Trigonal Mn9Cu3CN2 from first principles

This crystal was modelled from Mn3CuN (Pm-3m) by replacing 33.3% of the N by C in an ordered pattern.

How was it computed?
We optimised the atoms and lattice with plane-wave PBEsol in Quantum ESPRESSO, keeping the symmetry. For comparison we relaxed it with the machine-learned potential PET-OMat-S.

Computing times, on virtual CPUs of a shared server
Method | k-points | One run
PBEsol (Quantum ESPRESSO) | 7×7×5 | 4.7 min on 16 CPUs
r2SCAN (VASP) | 7×7×5 | not given
PET-OMat-S | n/a | under 1 s on 1 CPU
One run is the wall time to compute the 15-atom cell from scratch, at fixed geometry with those k-points, plus any analysis of its bands, orbitals and charges, which differs between methods.

The formation energy's elemental references include diamond-cubic C and antiferromagnetic fcc Mn. The spins were started parallel, and another order may lie lower.

Where are the atoms?
The crystal is trigonal (P-3m1). Its primitive cell in fractional coordinates:
a, b, c = 5.301, 5.301, 6.488 Å; α, β, γ = 90°, 90°, 60°
C 0.3333 0.3333 0.8333
N 0.6667 0.6667 0.1691
N 0 0 0.4976
Mn 0.9993 0.5004 0.002
Mn 0.3333 0.8333 0.3333
Mn 0.6674 0.1663 0.6647
Mn 0.1663 0.1663 0.6647
Mn 0.5004 0.5004 0.002
Mn 0.8333 0.8333 0.3333
Mn 0.5004 0.9993 0.002
Mn 0.8333 0.3333 0.3333
Mn 0.1663 0.6674 0.6647
Cu 0 0 0.9982
Cu 0.3333 0.3333 0.3333
Cu 0.6667 0.6667 0.6685

What does the calculation predict?
Property | Method and value
Formation energy (eV/atom) | PBEsol gives −0.096, PET-OMat-S gives −0.108
Spin moment per atom (μB) | PBEsol gives 1.23
Volume per atom (Å³) | PBEsol gives 10.53, PET-OMat-S gives 11.16
Bulk modulus (GPa) | PET-OMat-S gives 62

It has no band gap in PBEsol, and the states at the Fermi level are mainly Mn d. In VASP, PBEsol gives a spin moment per atom of 1.12 μB. r2SCAN in the program VASP disagrees on the spin moment per atom, giving 1.93 μB.

What is known of its stability?
At 0 K, PET-OMat-S finds no imaginary vibration in a supercell of 60 atoms. Its PBEsol energy of mixing from Mn3CuN and Mn3CuC in the Pm-3m structure is −4 meV/atom.